Relaxed structures: CdZn3Se3Te

The Se and Te atoms of CdZn3Se3Te were arranged in different patterns on the sites that they share. All patterns used one cell of 16 atoms with 8 of these sites, and the atoms and the lattice relaxed.

CdZn3Se3Te (R3m), relaxed in HSE06 (VASP):
{"group": "R3m", "cell": {"a": 8.385, "c": 10.234}, "sites": [["Cd", "3a", 0, 0, 0.0094], ["Se", "9b", 0.174, 0.3481, 0.086], ["Te", "3a", 0, 0, 0.7402], ["Zn", "9b", 0.0115, 0.5058, 0.9975]]}

CdZn3Se3Te (R3m), relaxed in GAM (VASP):
{"group": "R3m", "cell": {"a": 8.601, "c": 10.513}, "sites": [["Cd", "3a", 0, 0, 0.0079], ["Se", "9b", 0.174, 0.348, 0.086], ["Te", "3a", 0, 0, 0.7398], ["Zn", "9b", 0.0107, 0.5054, 0.9981]]}

CdZn3Se3Te (Ima2), relaxed in PBEsol (VASP):
{"group": "Ima2", "cell": {"a": 8.304, "b": 8.278, "c": 11.714}, "sites": [["Cd", "4b", 0.25, 0.2377, 0.2405], ["Se", "4b", 0.25, 0.5123, 0.8775], ["Se", "8c", 0.0118, 0.7488, 0.1156], ["Te", "4b", 0.25, 0.5079, 0.3751], ["Zn", "4a", 0, 0, 0.0054], ["Zn", "4a", 0, 0, 0.495], ["Zn", "4b", 0.25, 0.7415, 0.7415]]}

CdZn3Se3Te (Ima2), relaxed in r2SCAN (VASP):
{"group": "Ima2", "cell": {"a": 8.36, "b": 8.329, "c": 11.781}, "sites": [["Cd", "4b", 0.25, 0.237, 0.2598], ["Se", "4b", 0.25, 0.5126, 0.6222], ["Se", "8c", 0.0122, 0.7492, 0.3844], ["Te", "4b", 0.25, 0.5076, 0.1249], ["Zn", "4a", 0, 0, 0.0046], ["Zn", "4a", 0, 0, 0.4949], ["Zn", "4b", 0.25, 0.7417, 0.7583]]}

CdZn3Se3Te (Ima2), relaxed in GAM (VASP):
{"group": "Ima2", "cell": {"a": 8.61, "b": 8.589, "c": 12.152}, "sites": [["Cd", "4b", 0.25, 0.2398, 0.2585], ["Se", "4b", 0.25, 0.5113, 0.6232], ["Se", "8c", 0.0111, 0.75, 0.3842], ["Te", "4b", 0.25, 0.5085, 0.1246], ["Zn", "4a", 0, 0, 0.0048], ["Zn", "4a", 0, 0, 0.4958], ["Zn", "4b", 0.25, 0.7425, 0.7584]]}

CdZn3Se3Te (Imm2), relaxed in PBEsol (VASP):
{"group": "Imm2", "cell": {"a": 8.28, "b": 8.304, "c": 11.712}, "sites": [["Cd", "2b", 0, 0.5, 0.4893], ["Cd", "2b", 0, 0.5, 0.9739], ["Se", "4c", 0.2389, 0, 0.1189], ["Se", "4d", 0, 0.2353, 0.8563], ["Se", "4d", 0, 0.2403, 0.3581], ["Te", "4c", 0.2419, 0, 0.6178], ["Zn", "2a", 0, 0, 0.478], ["Zn", "2a", 0, 0, 0.9893], ["Zn", "8e", 0.2487, 0.2407, 0.2418]]}

CdZn3Se3Te (Imm2), relaxed in r2SCAN (VASP):
{"group": "Imm2", "cell": {"a": 8.331, "b": 8.357, "c": 11.784}, "sites": [["Cd", "2a", 0, 0, 0.5057], ["Cd", "2a", 0, 0, 0.9905], ["Se", "4c", 0.2387, 0.5, 0.1356], ["Se", "4d", 0, 0.2602, 0.3746], ["Se", "4d", 0, 0.2647, 0.8729], ["Te", "4c", 0.2418, 0.5, 0.6345], ["Zn", "2b", 0, 0.5, 0.0058], ["Zn", "2b", 0, 0.5, 0.4946], ["Zn", "8e", 0.2486, 0.2594, 0.2584]]}

CdZn3Se3Te (Imm2), relaxed in GAM (VASP):
{"group": "Imm2", "cell": {"a": 8.597, "b": 8.603, "c": 12.15}, "sites": [["Cd", "2a", 0, 0, 0.5059], ["Cd", "2a", 0, 0, 0.9936], ["Se", "4c", 0.2393, 0.5, 0.1353], ["Se", "4d", 0, 0.26, 0.3745], ["Se", "4d", 0, 0.2622, 0.8735], ["Te", "4c", 0.241, 0.5, 0.6341], ["Zn", "2b", 0, 0.5, 0.0051], ["Zn", "2b", 0, 0.5, 0.4946], ["Zn", "8e", 0.2488, 0.2583, 0.2578]]}
